ZrMoSeSTe2 (P3m1)

ZrMoSeSTe2 was derived from WMoSe2Te2 (P3m1; itself made from WSe2 by substitution) by making a 1 + 1 superlattice of Se and S (0001) planes, then replacing W by Zr.

rev-vdW-DF2: plane-wave DFT (VASP), gave the structure

Computing times, on virtual CPUs of a shared server
Method | k-points | One run
rev-vdW-DF2 (VASP) | 13×13×3 | 2.1 min on 2 CPUs
One run is the wall time to compute the 6-atom cell from scratch, at fixed geometry with those k-points, plus any analysis of its bands, orbitals and charges, which differs between methods.

The density of states is a broadened average over interpolated bands, and can be 20% or more from the value at the Fermi level itself. The formation energy's elemental references include the S8 molecule.

data_ZrMoSeSTe2
_symmetry_space_group_name_H-M 'P3m1'
_symmetry_Int_Tables_number 156
_cell_length_a 3.512
_cell_length_b 3.512
_cell_length_c 13.468
_cell_angle_alpha 90
_cell_angle_beta 90
_cell_angle_gamma 120
loop_
_atom_site_label
_atom_site_fract_x
_atom_site_fract_y
_atom_site_fract_z
S1 0.3333 0.6667 0.6334
Se1 0 0 0.1142
Mo1 0 0 0.7387
Te1 0.3333 0.6667 0.8765
Te2 0 0 0.3972
Zr1 0.3333 0.6667 0.24

Formation energy (eV/atom): rev-vdW-DF2 gives −0.719
Volume per atom (Å³): rev-vdW-DF2 gives 23.98
Density of states at E_F (states/eV per atom): rev-vdW-DF2 gives 0.52

It has no band gap in rev-vdW-DF2, and the states at the Fermi level are mainly Zr d and Te p.